Relaxed structures: SiGe

Hydrostatic pressure was applied to SiGe. The atoms and the lattice relaxed at each pressure.

SiGe (F-43m), at 6 GPa, relaxed in LDA (Quantum ESPRESSO):
{"group": "F-43m", "cell": {"a": 5.385}, "sites": [["Ge", "4b", 0, 0, 0.5], ["Si", "4d", 0.25, 0.25, 0.75]]}
